Relaxed structures: VS2

In VS2, every S atom was replaced by O, Se or Te. Each began in the structure of VS2, and the atoms and the lattice relaxed within its symmetry.

VO2 (P63/mmc), spin-polarized, relaxed in r2SCAN+D3(BJ) (our DFT code):
{"group": "P6_3/mmc", "cell": {"a": 2.719, "c": 9.626}, "sites": [["O", "4f", "1/3", "2/3", 0.633], ["V", "2c", "1/3", "2/3", 0.25]]}

VO2 (P63/mmc), spin-polarized, relaxed in rVV10 (our DFT code):
{"group": "P6_3/mmc", "cell": {"a": 2.761, "c": 9.625}, "sites": [["O", "4f", "1/3", "2/3", 0.6316], ["V", "2c", "1/3", "2/3", 0.25]]}

VO2 (P63/mmc), spin-polarized, relaxed in HSE06+D3(BJ) (our DFT code):
{"group": "P6_3/mmc", "cell": {"a": 2.7, "c": 9.464}, "sites": [["O", "4f", "1/3", "2/3", 0.6319], ["V", "2c", "1/3", "2/3", 0.25]]}

VTe2 (P63/mmc), spin-polarized, relaxed in LDA (CP2K):
{"group": "P6_3/mmc", "cell": {"a": 3.546, "c": 13.333}, "sites": [["Te", "4f", "1/3", "2/3", 0.6217], ["V", "2c", "1/3", "2/3", 0.25]]}
